Relaxed structures: CdZn4Se4Te

In CdZn4Se4Te, every Cd atom was replaced by Mg or Hg. Each began in the structure of CdZn4Se4Te, and the atoms and the lattice relaxed within its symmetry.

CdZn4Se4Te (Imm2), relaxed in r2SCAN (our DFT code):
{"group": "Imm2", "cell": {"a": 4.117, "b": 4.137, "c": 29.329}, "sites": [["Cd", "2b", 0, 0.5, 0.1936], ["Se", "2a", 0, 0, 0.1377], ["Se", "2a", 0, 0, 0.3586], ["Se", "2a", 0, 0, 0.5449], ["Se", "2a", 0, 0, 0.9518], ["Te", "2a", 0, 0, 0.7575], ["Zn", "2b", 0, 0.5, 0.4051], ["Zn", "2b", 0, 0.5, 0.5912], ["Zn", "2b", 0, 0.5, 0.8115], ["Zn", "2b", 0, 0.5, 0.9981]]}

CdZn4Se4Te (Imm2), relaxed in PBEsol (our DFT code):
{"group": "Imm2", "cell": {"a": 4.09, "b": 4.109, "c": 29.124}, "sites": [["Cd", "2b", 0, 0.5, 0.1937], ["Se", "2a", 0, 0, 0.138], ["Se", "2a", 0, 0, 0.3584], ["Se", "2a", 0, 0, 0.545], ["Se", "2a", 0, 0, 0.9517], ["Te", "2a", 0, 0, 0.7573], ["Zn", "2b", 0, 0.5, 0.405], ["Zn", "2b", 0, 0.5, 0.5915], ["Zn", "2b", 0, 0.5, 0.8112], ["Zn", "2b", 0, 0.5, 0.9982]]}

CdZn4Se4Te (Imm2), relaxed in PBEsol+D3(BJ) (SIESTA):
{"group": "Imm2", "cell": {"a": 4.062, "b": 4.087, "c": 28.581}, "sites": [["Cd", "2a", 0, 0, 0.1933], ["Se", "2b", 0, 0.5, 0.1376], ["Se", "2b", 0, 0.5, 0.3588], ["Se", "2b", 0, 0.5, 0.5449], ["Se", "2b", 0, 0.5, 0.9519], ["Te", "2b", 0, 0.5, 0.7574], ["Zn", "2a", 0, 0, 0.4051], ["Zn", "2a", 0, 0, 0.5913], ["Zn", "2a", 0, 0, 0.8116], ["Zn", "2a", 0, 0, 0.9981]]}

MgZn4Se4Te (Imm2), relaxed in PBEsol (our DFT code):
{"group": "Imm2", "cell": {"a": 4.073, "b": 4.094, "c": 29.04}, "sites": [["Mg", "2b", 0, 0.5, 0.193], ["Se", "2a", 0, 0, 0.1401], ["Se", "2a", 0, 0, 0.3577], ["Se", "2a", 0, 0, 0.5458], ["Se", "2a", 0, 0, 0.9518], ["Te", "2a", 0, 0, 0.7557], ["Zn", "2b", 0, 0.5, 0.4045], ["Zn", "2b", 0, 0.5, 0.5926], ["Zn", "2b", 0, 0.5, 0.8102], ["Zn", "2b", 0, 0.5, 0.9985]]}

HgZn4Se4Te (Imm2), relaxed in r2SCAN (our DFT code):
{"group": "Imm2", "cell": {"a": 4.121, "b": 4.139, "c": 29.38}, "sites": [["Hg", "2a", 0, 0, 0.194], ["Se", "2b", 0, 0.5, 0.1369], ["Se", "2b", 0, 0.5, 0.3588], ["Se", "2b", 0, 0.5, 0.5446], ["Se", "2b", 0, 0.5, 0.9517], ["Te", "2b", 0, 0.5, 0.758], ["Zn", "2a", 0, 0, 0.4052], ["Zn", "2a", 0, 0, 0.5909], ["Zn", "2a", 0, 0, 0.8118], ["Zn", "2a", 0, 0, 0.9981]]}

HgZn4Se4Te (Imm2), relaxed in PBEsol (our DFT code):
{"group": "Imm2", "cell": {"a": 4.096, "b": 4.114, "c": 29.169}, "sites": [["Hg", "2a", 0, 0, 0.194], ["Se", "2b", 0, 0.5, 0.1372], ["Se", "2b", 0, 0.5, 0.3586], ["Se", "2b", 0, 0.5, 0.5447], ["Se", "2b", 0, 0.5, 0.9517], ["Te", "2b", 0, 0.5, 0.7578], ["Zn", "2a", 0, 0, 0.4051], ["Zn", "2a", 0, 0, 0.5911], ["Zn", "2a", 0, 0, 0.8116], ["Zn", "2a", 0, 0, 0.9981]]}

HgZn4Se4Te (Imm2), relaxed in PBEsol+D3(BJ) (SIESTA):
{"group": "Imm2", "cell": {"a": 4.073, "b": 4.09, "c": 28.559}, "sites": [["Hg", "2b", 0, 0.5, 0.1939], ["Se", "2a", 0, 0, 0.1371], ["Se", "2a", 0, 0, 0.3589], ["Se", "2a", 0, 0, 0.5445], ["Se", "2a", 0, 0, 0.9517], ["Te", "2a", 0, 0, 0.7578], ["Zn", "2b", 0, 0.5, 0.4052], ["Zn", "2b", 0, 0.5, 0.5906], ["Zn", "2b", 0, 0.5, 0.8122], ["Zn", "2b", 0, 0.5, 0.998]]}

MgZn4Se4Te (Imm2), held on the lattice of CdZn4Se4Te, relaxed in r2SCAN (our DFT code):
{"group": "Imm2", "cell": {"a": 4.117, "b": 4.137, "c": 29.329}, "sites": [["Mg", "2a", 0, 0, 0.1929], ["Se", "2b", 0, 0.5, 0.1405], ["Se", "2b", 0, 0.5, 0.3576], ["Se", "2b", 0, 0.5, 0.546], ["Se", "2b", 0, 0.5, 0.9519], ["Te", "2b", 0, 0.5, 0.7552], ["Zn", "2a", 0, 0, 0.4045], ["Zn", "2a", 0, 0, 0.5928], ["Zn", "2a", 0, 0, 0.8099], ["Zn", "2a", 0, 0, 0.9986]]}

MgZn4Se4Te (Imm2), held on the lattice of CdZn4Se4Te, relaxed in PBEsol (our DFT code):
{"group": "Imm2", "cell": {"a": 4.09, "b": 4.109, "c": 29.124}, "sites": [["Mg", "2a", 0, 0, 0.193], ["Se", "2b", 0, 0.5, 0.14], ["Se", "2b", 0, 0.5, 0.3577], ["Se", "2b", 0, 0.5, 0.5458], ["Se", "2b", 0, 0.5, 0.9518], ["Te", "2b", 0, 0.5, 0.7557], ["Zn", "2a", 0, 0, 0.4045], ["Zn", "2a", 0, 0, 0.5926], ["Zn", "2a", 0, 0, 0.8102], ["Zn", "2a", 0, 0, 0.9985]]}
